Relaxed structures: Mn3PtN

One point defect at a time was put into Mn3PtN: Mn vacancy (site 2 of 2); Pt vacancy; He interstitial. The perfect cell has 40 atoms. Its lattice was held, and the atoms relaxed.

A neutral Mn vacancy (site 2 of 2) in Mn3PtN (P-4m2), 40-atom cell, spin-polarized, relaxed in PBEsol:
{"group": "I-4m2", "cell": {"a": 7.696, "c": 15.233}, "sites": [["Mn", "2a", 0, 0, 0], ["Mn", "2b", 0, 0, 0.5], ["Mn", "2c", 0, 0.5, 0.25], ["Mn", "4e", 0, 0, 0.2503], ["Mn", "4f", 0, 0.5, 0.5014], ["Mn", "8i", 0, 0.2494, 0.3694], ["Mn", "8i", 0, 0.2495, 0.1176], ["Mn", "8i", 0, 0.254, 0.623], ["Mn", "8i", 0, 0.2543, 0.8638], ["N", "4e", 0, 0, 0.1251], ["N", "4e", 0, 0, 0.3747], ["N", "4f", 0, 0.5, 0.1246], ["N", "4f", 0, 0.5, 0.6251], ["Pt", "8g", 0.2489, 0.2489, 0.5], ["Pt", "8h", 0.2455, 0.2545, 0.25]]}

A neutral Mn vacancy (site 2 of 2) in Mn3PtN (P-4m2), 40-atom cell, spin-polarized, relaxed in r2SCAN:
{"group": "I-4m2", "cell": {"a": 7.983, "c": 15.705}, "sites": [["Mn", "2b", 0, 0, 0.5], ["Mn", "2c", 0, 0.5, 0.25], ["Mn", "2d", 0, 0.5, 0.75], ["Mn", "4e", 0, 0, 0.2486], ["Mn", "4f", 0, 0.5, 0.5001], ["Mn", "8i", 0, 0.2448, 0.115], ["Mn", "8i", 0, 0.2451, 0.8785], ["Mn", "8i", 0, 0.2506, 0.3709], ["Mn", "8i", 0, 0.2506, 0.6229], ["N", "4e", 0, 0, 0.1268], ["N", "4e", 0, 0, 0.3737], ["N", "4f", 0, 0.5, 0.124], ["N", "4f", 0, 0.5, 0.6238], ["Pt", "8g", 0.2424, 0.2424, 0.5], ["Pt", "8h", 0.2485, 0.2515, 0.75]]}

A neutral Pt vacancy in Mn3PtN (P-4m2), 40-atom cell, spin-polarized, relaxed in PBEsol:
{"group": "I-4m2", "cell": {"a": 7.696, "c": 15.233}, "sites": [["Mn", "8g", 0.2439, 0.2439, 0.5], ["Mn", "8h", 0.248, 0.252, 0.75], ["Mn", "8i", 0, 0.2449, 0.8832], ["Mn", "8i", 0, 0.249, 0.381], ["Mn", "8i", 0, 0.2491, 0.6326], ["Mn", "8i", 0, 0.2581, 0.1332], ["N", "16j", 0.248, 0.2486, 0.1243], ["Pt", "2b", 0, 0, 0.5], ["Pt", "2c", 0, 0.5, 0.25], ["Pt", "2d", 0, 0.5, 0.75], ["Pt", "4e", 0, 0, 0.2473], ["Pt", "4f", 0, 0.5, 0.0001]]}

A neutral Pt vacancy in Mn3PtN (P-4m2), 40-atom cell, spin-polarized, relaxed in r2SCAN:
{"group": "I-4m2", "cell": {"a": 7.983, "c": 15.705}, "sites": [["Mn", "8g", 0.2429, 0.2429, 0.5], ["Mn", "8h", 0.2487, 0.2513, 0.75], ["Mn", "8i", 0, 0.2473, 0.3773], ["Mn", "8i", 0, 0.2494, 0.6296], ["Mn", "8i", 0, 0.2513, 0.8783], ["Mn", "8i", 0, 0.259, 0.1308], ["N", "16j", 0.2475, 0.248, 0.1242], ["Pt", "2b", 0, 0, 0.5], ["Pt", "2c", 0, 0.5, 0.25], ["Pt", "2d", 0, 0.5, 0.75], ["Pt", "4e", 0, 0, 0.2467], ["Pt", "4f", 0, 0.5, 0.0009]]}

A neutral He interstitial in Mn3PtN (P-4m2), 40-atom cell, spin-polarized, relaxed in PBEsol:
41
Lattice="0 7.6961 0 -7.6961 0 0 3.848 3.848 7.6163" pbc="T T T"
Mn -1.94 1.942 0.024
Mn -5.788 1.965 0.004
Pt -3.845 3.852 0.031
Pt -0.036 3.852 0.031
Mn -5.788 5.738 0.004
Mn -1.94 5.762 0.024
Mn -5.788 7.7 1.427
Mn -5.788 3.852 1.777
Mn -1.94 3.852 1.817
Mn -1.94 7.7 1.812
N -5.788 1.929 1.923
N -1.94 1.926 1.926
N -5.788 5.774 1.923
N -1.94 5.777 1.926
Mn -3.871 1.906 2.028
Mn -0.01 1.906 2.028
Mn -3.871 5.797 2.028
Mn -0.01 5.797 2.028
He -5.788 7.7 3.123
Mn -1.94 1.969 3.831
Pt -3.842 3.852 3.829
Pt -0.039 3.852 3.829
Mn -1.94 5.734 3.831
Mn 1.907 2.063 3.854
Mn 1.907 5.641 3.854
Pt -3.697 7.7 3.914
Pt -0.184 7.7 3.914
Mn -1.94 3.852 5.667
Mn 1.908 3.852 5.653
N -1.94 5.768 5.739
N 1.908 5.779 5.74
Mn 1.908 7.7 5.655
N -1.94 9.632 5.739
N 1.908 9.621 5.74
Mn -3.866 5.794 5.836
Mn -0.015 5.794 5.836
Mn -1.941 7.7 5.754
Mn -3.866 9.606 5.836
Mn -0.015 9.606 5.836
Pt 0.06 3.852 7.582
Pt 3.756 3.852 7.583

A neutral He interstitial in Mn3PtN (P-4m2), 40-atom cell, spin-polarized, relaxed in r2SCAN:
41
Lattice="0 7.9829 0 -7.9829 0 0 3.9914 3.9914 7.8524" pbc="T T T"
Mn -2.013 2.003 0.028
Mn -6.004 2.107 0.014
Pt -3.988 3.995 0.029
Pt -0.038 3.995 0.03
Mn -6.004 5.883 0.014
Mn -2.013 5.987 0.028
Mn -6.003 7.987 1.387
Mn -6.004 3.995 1.907
Mn -2.013 3.995 1.921
N -6.004 2.003 1.975
N -2.012 1.997 1.985
N -6.004 5.988 1.975
N -2.012 5.993 1.985
Mn -2.013 7.987 1.95
Mn -4.014 1.982 2.052
Mn -0.012 1.982 2.054
Mn -4.014 6.009 2.052
Mn -0.012 6.008 2.054
He -6.008 7.987 3.193
Mn -2.013 2.046 3.958
Mn 1.979 2.135 3.961
Pt -3.985 3.995 3.959
Pt -0.04 3.995 3.958
Mn -2.013 5.944 3.958
Mn 1.979 5.856 3.961
Pt -3.821 7.987 4.05
Pt -0.206 7.987 4.05
Mn -2.012 3.995 5.942
Mn 1.979 3.995 5.873
N -2.013 5.981 5.933
N 1.978 6.005 5.933
Mn -2.013 7.987 5.906
Mn 1.98 7.987 5.866
N -2.013 9.992 5.933
N 1.978 9.968 5.933
Mn -4.011 5.996 5.963
Mn -0.014 5.998 5.963
Mn -4.011 9.977 5.963
Mn -0.014 9.975 5.963
Pt 0.1 3.995 7.822
Pt 3.859 3.995 7.823
